Relaxed structures: ZrSi2O6

Films of ZrSi2O6 with (001) faces were cut to different thicknesses. Each has the bulk's composition, and bare surfaces. Indices refer to the conventional cell of the ordered crystal (C2/c). The in-plane lattice was held at the bulk's, and all atoms relaxed.

The (001) surface of ZrSi2O6 (C2/c), 5.1 Å film, relaxed in HSE06:
18
Lattice="6.7608 -0.0081 0 -0.5136 6.7413 0 0 0 17.694" pbc="T T F"
O 0.506 2.552 6.647
O 0.874 5.537 6.619
O 2.931 3.539 6.769
Si 1.302 3.952 7.031
Zr 0.858 0.642 7.501
Si 3.6 2.628 8.002
O 2.394 1.515 8.114
O 4.867 1.554 8.357
O 1.114 4.095 8.65
O 3.839 3.839 9.044
O 0.086 6.38 9.337
O 2.559 6.419 9.58
Si 1.353 5.306 9.692
Zr 4.608 0.551 10.193
Si 3.651 3.982 10.663
O 2.022 4.395 10.925
O 4.447 5.382 11.047
O 4.079 2.397 11.075

The (001) surface of ZrSi2O6 (C2/c), 5.1 Å film, relaxed in PBEsol:
18
Lattice="6.7589 0.0002 0 -0.5052 6.74 0 0 0 17.694" pbc="T T F"
O 0.809 5.556 6.645
O 0.447 2.569 6.683
O 2.893 3.544 6.751
Si 1.265 3.967 7.053
Zr 0.782 0.655 7.517
Si 3.586 2.604 7.968
O 2.393 1.463 8.051
O 4.884 1.526 8.315
O 1.115 4.112 8.686
O 3.846 3.828 9.008
O 0.077 6.413 9.379
O 2.568 6.476 9.643
Si 1.375 5.335 9.726
Zr 4.685 0.545 10.177
Si 3.696 3.972 10.641
O 2.068 4.396 10.943
O 4.152 2.384 11.049
O 4.515 5.37 11.011

The (001) surface of ZrSi2O6 (C2/c), 5.1 Å film, relaxed in r2SCAN:
18
Lattice="6.7585 0.0053 0 -0.5001 6.7399 0 0 0 17.694" pbc="T T F"
O 0.848 5.573 6.641
O 0.48 2.595 6.658
O 2.913 3.555 6.765
Si 1.29 3.988 7.044
Zr 0.798 0.687 7.525
Si 3.601 2.62 7.977
O 2.384 1.52 8.115
O 4.888 1.538 8.297
O 1.11 4.122 8.665
O 3.857 3.822 9.029
O 0.079 6.406 9.397
O 2.583 6.423 9.579
Si 1.366 5.323 9.717
Zr 4.669 0.516 10.169
Si 3.677 3.955 10.65
O 2.054 4.389 10.929
O 4.487 5.348 11.035
O 4.119 2.37 11.053

The (001) surface of ZrSi2O6 (C2/c), 5.1 Å film, relaxed in r2SCAN+rVV10:
18
Lattice="6.7341 0.0086 0 -0.4949 6.7159 0 0 0 17.694" pbc="T T F"
O 0.463 2.604 6.661
O 0.827 5.576 6.657
O 2.898 3.553 6.766
Si 1.278 3.992 7.051
Zr 0.763 0.71 7.539
Si 3.593 2.607 7.967
O 2.369 1.519 8.118
O 4.89 1.52 8.27
O 1.096 4.115 8.673
O 3.857 3.803 9.021
O 0.064 6.398 9.424
O 2.584 6.399 9.575
Si 1.36 5.311 9.727
Zr 4.685 0.492 10.155
Si 3.675 3.926 10.643
O 2.055 4.365 10.928
O 4.126 2.342 11.037
O 4.49 5.314 11.033

The (001) surface of ZrSi2O6 (C2/c), 7.6 Å film, relaxed in HSE06:
27
Lattice="6.7608 -0.0081 0 -0.5136 6.7413 0 0 0 20.24" pbc="T T F"
O 0.983 5.299 6.431
O 0.789 2.56 6.933
O 3.22 3.387 7.002
Zr 0.968 0.523 7.103
Si 1.616 3.971 7.183
O 2.819 0.82 7.272
Si 3.665 2.058 7.917
O 5.067 1.269 8.317
O 1.623 4.54 8.728
O 0.128 6.739 8.974
O 3.126 2.509 9.368
Si 1.248 5.743 9.723
O 4.449 4.836 10.029
Zr 5.043 0.087 10.12
O 2.549 6.599 10.211
Si 3.693 3.475 10.517
O 0.327 5.107 10.872
O 4.769 2.432 11.266
O 2.465 3.759 11.512
O 6.22 0.2 11.923
Si -0.163 5.61 12.323
O 5.427 4.666 12.968
Zr 5.268 2.798 13.137
Si 1.897 3.71 13.057
O 1.195 5.265 13.238
O 0.552 2.779 13.307
O 3.269 3.178 13.809

The (001) surface of ZrSi2O6 (C2/c), 7.6 Å film, relaxed in PBEsol:
27
Lattice="6.7589 0.0002 0 -0.5052 6.74 0 0 0 20.24" pbc="T T F"
O 0.847 5.358 6.498
O 3.147 3.403 6.947
O 0.694 2.618 7.008
Zr 0.812 0.585 7.177
Si 1.554 4.027 7.206
O 2.693 0.834 7.308
Si 3.618 2.067 7.865
O 5.052 1.252 8.212
O 1.665 4.617 8.748
O 0.587 0.074 9.085
O 3.148 2.557 9.335
Si 1.277 5.813 9.759
O 4.519 4.887 10.016
Zr 5.088 0.143 10.12
O 2.597 6.67 10.224
Si 3.762 3.507 10.481
O 0.376 5.129 10.905
O 4.85 2.389 11.155
O 2.541 3.804 11.492
O 6.197 0.19 12.028
Si -0.148 5.561 12.375
O 5.451 4.546 12.932
Si 1.961 3.65 13.034
Zr 5.343 2.652 13.063
O 0.62 2.686 13.232
O 1.22 5.192 13.293
O 3.341 3.044 13.742

The (001) surface of ZrSi2O6 (C2/c), 7.6 Å film, relaxed in r2SCAN:
27
Lattice="6.7585 0.0053 0 -0.5001 6.7399 0 0 0 20.24" pbc="T T F"
O 0.829 5.38 6.492
O 3.113 3.422 6.945
O 0.661 2.661 7.012
Zr 0.766 0.623 7.18
Si 1.529 4.057 7.202
O 2.652 0.873 7.322
Si 3.602 2.088 7.849
O 5.034 1.264 8.165
O 1.636 4.641 8.739
O 0.564 0.082 9.097
O 3.176 2.584 9.32
Si 1.267 5.828 9.753
O 4.525 4.881 10.038
Zr 5.084 0.143 10.12
O 2.591 6.675 10.202
Si 3.78 3.497 10.487
O 0.402 5.157 10.92
O 4.861 2.371 11.143
O 2.569 3.776 11.501
O 6.206 0.177 12.075
Si -0.125 5.545 12.391
O 5.493 4.512 12.918
Si 1.995 3.626 13.038
Zr 5.386 2.613 13.06
O 0.667 2.655 13.228
O 1.242 5.158 13.294
O 3.366 3.026 13.748

The (001) surface of ZrSi2O6 (C2/c), 7.6 Å film, relaxed in r2SCAN+rVV10:
27
Lattice="6.7341 0.0086 0 -0.4949 6.7159 0 0 0 20.24" pbc="T T F"
O 0.771 5.388 6.519
O 3.073 3.424 6.933
O 0.617 2.682 7.039
Zr 0.697 0.65 7.208
Si 1.496 4.071 7.213
O 2.595 0.881 7.338
Si 3.572 2.086 7.828
O 5.014 1.255 8.12
O 1.636 4.655 8.746
O 0.54 0.113 9.136
O 3.178 2.59 9.305
Si 1.267 5.835 9.767
O 4.536 4.876 10.03
Zr 5.08 0.161 10.12
O 2.594 6.677 10.21
Si 3.795 3.49 10.473
O 0.416 5.153 10.935
O 4.877 2.346 11.104
O 2.591 3.769 11.494
O 6.177 0.176 12.12
Si -0.116 5.508 12.412
O 5.489 4.452 12.902
Zr 5.401 2.542 13.032
Si 2.018 3.586 13.027
O 0.699 2.605 13.201
O 1.256 5.111 13.307
O 3.386 2.961 13.721

The (001) surface of ZrSi2O6 (C2/c), 10.2 Å film, relaxed in HSE06:
36
Lattice="6.7608 -0.0081 0 -0.5136 6.7413 0 0 0 22.786" pbc="T T F"
O 0.712 5.414 6.573
O 0.513 2.66 6.95
O 2.955 3.48 6.993
Zr 0.641 0.644 7.204
Si 1.349 4.045 7.245
O 2.506 0.949 7.354
Si 3.53 2.128 7.799
O 4.969 1.256 7.94
O 1.312 4.469 8.84
O 0.455 0.04 9.118
O 3.335 2.588 9.337
O 4.71 4.891 9.833
Si 1.128 5.767 9.775
Zr 4.963 0.156 9.897
O 2.526 6.572 9.969
Si 4.146 3.486 10.407
O 5.226 2.34 10.934
O 0.55 5.31 11.195
O 3.109 3.825 11.591
O 5.707 0.045 11.852
Si 6.274 5.641 12.379
O 1.133 2.563 12.817
Zr 5.97 2.23 12.889
Si 2.531 3.368 13.011
O 5.709 4.236 12.953
O 0.323 6.546 13.449
O 3.717 2.353 13.668
O 2.347 4.666 13.946
O 5.964 1.13 14.846
Si 0.642 0.265 14.987
O 1.666 1.444 15.432
Si 2.31 5.09 15.541
Zr 3.531 1.749 15.582
O 0.704 5.654 15.793
O 3.146 6.475 15.836
O 2.946 3.721 16.213

The (001) surface of ZrSi2O6 (C2/c), 10.2 Å film, relaxed in PBEsol:
36
Lattice="6.7589 0.0002 0 -0.5052 6.74 0 0 0 22.786" pbc="T T F"
O 0.687 5.429 6.586
O 0.495 2.666 6.953
O 2.954 3.485 6.971
Zr 0.603 0.648 7.213
Si 1.344 4.051 7.245
O 2.486 0.94 7.365
Si 3.526 2.125 7.784
O 4.981 1.247 7.911
O 1.329 4.466 8.851
O 0.439 0.06 9.137
O 3.352 2.588 9.332
O 4.732 4.919 9.837
Si 1.133 5.776 9.78
Zr 4.963 0.194 9.894
O 2.534 6.595 9.976
Si 4.166 3.501 10.404
O 5.247 2.334 10.921
O 0.563 5.299 11.207
O 3.105 3.839 11.579
O 5.686 0.064 11.865
Si 6.262 5.638 12.382
O 1.135 2.544 12.81
Zr 5.97 2.204 12.892
O 5.695 4.22 12.949
Si 2.536 3.362 13.006
O 0.317 6.55 13.454
O 3.735 2.339 13.649
O 2.34 4.672 13.935
O 5.952 1.151 14.875
Si 0.648 0.273 15.002
O 1.688 1.458 15.421
Si 2.325 5.088 15.541
Zr 3.571 1.75 15.573
O 0.715 5.653 15.815
O 3.174 6.473 15.833
O 2.982 3.709 16.2

The (001) surface of ZrSi2O6 (C2/c), 10.2 Å film, relaxed in r2SCAN:
36
Lattice="6.7585 0.0053 0 -0.5001 6.7399 0 0 0 22.786" pbc="T T F"
O 0.701 5.417 6.596
O 0.498 2.677 6.982
O 2.951 3.483 6.995
Zr 0.603 0.651 7.224
Si 1.349 4.053 7.266
O 2.492 0.945 7.365
Si 3.526 2.122 7.785
O 4.976 1.25 7.903
O 1.337 4.475 8.863
O 0.447 0.048 9.151
O 3.359 2.567 9.334
O 4.721 4.899 9.799
Si 1.133 5.768 9.801
Zr 4.953 0.176 9.898
O 2.524 6.584 10.004
Si 4.162 3.496 10.387
O 5.254 2.363 10.922
O 0.55 5.294 11.216
O 3.126 3.848 11.57
O 5.68 0.044 11.864
Si 6.272 5.651 12.399
O 1.151 2.558 12.782
Zr 5.982 2.231 12.888
Si 2.543 3.373 12.985
O 5.713 4.248 12.987
O 0.317 6.574 13.452
O 3.729 2.353 13.635
O 2.339 4.667 13.923
O 5.958 1.157 14.883
Si 0.649 0.28 15.001
O 1.684 1.457 15.421
Si 2.327 5.089 15.52
Zr 3.573 1.751 15.562
O 0.725 5.659 15.791
O 3.177 6.465 15.804
O 2.975 3.725 16.19

The (001) surface of ZrSi2O6 (C2/c), 10.2 Å film, relaxed in r2SCAN+rVV10:
36
Lattice="6.7341 0.0086 0 -0.4949 6.7159 0 0 0 22.786" pbc="T T F"
O 0.676 5.401 6.619
O 0.481 2.672 7.003
O 2.936 3.474 7.003
Zr 0.571 0.649 7.245
Si 1.336 4.042 7.284
O 2.471 0.933 7.376
Si 3.51 2.107 7.78
O 4.964 1.234 7.888
O 1.338 4.459 8.882
O 0.436 0.059 9.178
O 3.363 2.54 9.335
O 4.713 4.892 9.778
Si 1.125 5.749 9.823
Zr 4.928 0.193 9.905
O 2.511 6.568 10.032
Si 4.162 3.492 10.373
O 5.258 2.362 10.912
O 0.541 5.261 11.233
O 3.126 3.85 11.553
O 5.637 0.042 11.874
Si 6.239 5.628 12.413
O 1.156 2.544 12.754
Zr 5.968 2.211 12.881
Si 2.542 3.362 12.963
O 5.688 4.228 13.008
O 0.303 6.571 13.451
O 3.725 2.336 13.608
O 2.329 4.652 13.904
O 5.932 1.17 14.898
Si 0.651 0.288 15.006
O 1.691 1.462 15.41
Zr 3.59 1.746 15.541
Si 2.331 5.069 15.502
O 0.73 5.637 15.783
O 3.186 6.439 15.783
O 2.991 3.71 16.167
